Relaxed structures: Pt2Ni3CuAl6

In Pt2Ni3CuAl6, one Pt atom in 4 (next to 8 Al, 1 Cu, 1 Ni and 4 Pt) was replaced by Mn, Fe or Au. All runs used one cell of 24 atoms, in which the atoms and the lattice relaxed.

Pt2Ni3CuAl6 (Amm2), relaxed in PBEsol:
{"group": "Amm2", "cell": {"a": 2.957, "b": 5.941, "c": 17.478}, "sites": [["Al", "4e", 0.5, 0.2427, 0.0851], ["Al", "4e", 0.5, 0.2433, 0.9231], ["Al", "4e", 0.5, 0.2488, 0.2415], ["Cu", "2a", 0, 0, 0.5047], ["Ni", "2a", 0, 0, 0.0029], ["Ni", "2a", 0, 0, 0.1651], ["Ni", "2a", 0, 0, 0.6631], ["Pt", "2a", 0, 0, 0.3344], ["Pt", "2a", 0, 0, 0.8304]]}

Mn substituting for Pt (next to 8 Al, 1 Cu, 1 Ni and 4 Pt) in Pt2Ni3CuAl6 (Amm2), 1 in 4, relaxed in PBEsol:
24
Lattice="5.8707 0 0 0 -5.8732 0 -2.9353 2.9366 -8.7335" pbc="T T T"
Ni 2.935 -2.937 -8.726
Al -1.427 -1.456 -7.351
Al 1.427 -1.456 -7.351
Al -1.427 1.456 -7.351
Al 1.427 1.456 -7.351
Pt 0 -2.937 -5.789
Pt 2.935 -2.937 -5.783
Mn 0 0 -5.834
Pt 2.935 0 -5.822
Al -1.421 -1.421 -4.26
Al 1.421 -1.421 -4.26
Al -1.421 1.421 -4.26
Al 1.421 1.421 -4.26
Ni 0 -2.937 -2.852
Ni 2.935 -2.937 -2.918
Ni 0 0 -2.867
Ni 2.935 0 -2.885
Al 1.472 -4.441 -1.487
Al 4.398 -4.441 -1.487
Al 1.472 -1.432 -1.487
Al 4.398 -1.432 -1.487
Cu 0 -2.937 -0.091
Cu 2.935 -2.937 -0.063
Ni 2.935 0 -0.049

Fe substituting for Pt (next to 8 Al, 1 Cu, 1 Ni and 4 Pt) in Pt2Ni3CuAl6 (Amm2), 1 in 4, spin-polarized, relaxed in PBEsol:
24
Lattice="5.8742 0 0 0 -5.8837 0 -2.9371 2.9418 -8.7057" pbc="T T T"
Ni 2.937 -2.942 -8.698
Al -1.428 -1.46 -7.328
Al 1.428 -1.46 -7.328
Al -1.428 1.46 -7.328
Al 1.428 1.46 -7.328
Pt 0 -2.942 -5.768
Pt 2.937 -2.942 -5.767
Fe 0 0 -5.813
Pt 2.937 0 -5.807
Al -1.426 -1.426 -4.245
Al 1.426 -1.426 -4.245
Al -1.426 1.426 -4.245
Al 1.426 1.426 -4.245
Ni 2.937 -2.942 -2.901
Ni 0 0 -2.864
Ni 2.937 0 -2.88
Ni 0 -2.942 -2.848
Al 1.472 -4.451 -1.482
Al 4.402 -4.451 -1.482
Al 1.472 -1.433 -1.482
Al 4.402 -1.433 -1.482
Cu 0 -2.942 -0.083
Cu 2.937 -2.942 -0.07
Ni 2.937 0 -0.042

Au substituting for Pt (next to 8 Al, 1 Cu, 1 Ni and 4 Pt) in Pt2Ni3CuAl6 (Amm2), 1 in 4, relaxed in PBEsol:
24
Lattice="5.8598 0 0 0 -5.9091 0 -2.9299 2.9546 -8.9482" pbc="T T T"
Al -1.489 -1.547 -7.602
Al 1.489 -1.547 -7.602
Al -1.489 1.547 -7.602
Al 1.489 1.547 -7.602
Au 0 0 -5.976
Pt 2.93 0 -6.048
Pt 0 -2.955 -5.935
Pt 2.93 -2.955 -5.846
Al 1.479 -4.426 -4.287
Al 4.381 -4.426 -4.287
Al 1.479 -1.483 -4.287
Al 4.381 -1.483 -4.287
Ni 0 -2.955 -2.894
Ni 2.93 -2.955 -2.869
Ni 0 0 -2.939
Ni 2.93 0 -2.934
Al 1.466 -4.472 -1.528
Al 4.394 -4.472 -1.528
Al 1.466 -1.437 -1.528
Al 4.394 -1.437 -1.528
Cu 0 -2.955 -0.087
Cu 2.93 -2.955 -0.095
Ni 0 0 -0.124
Ni 2.93 0 -0.068
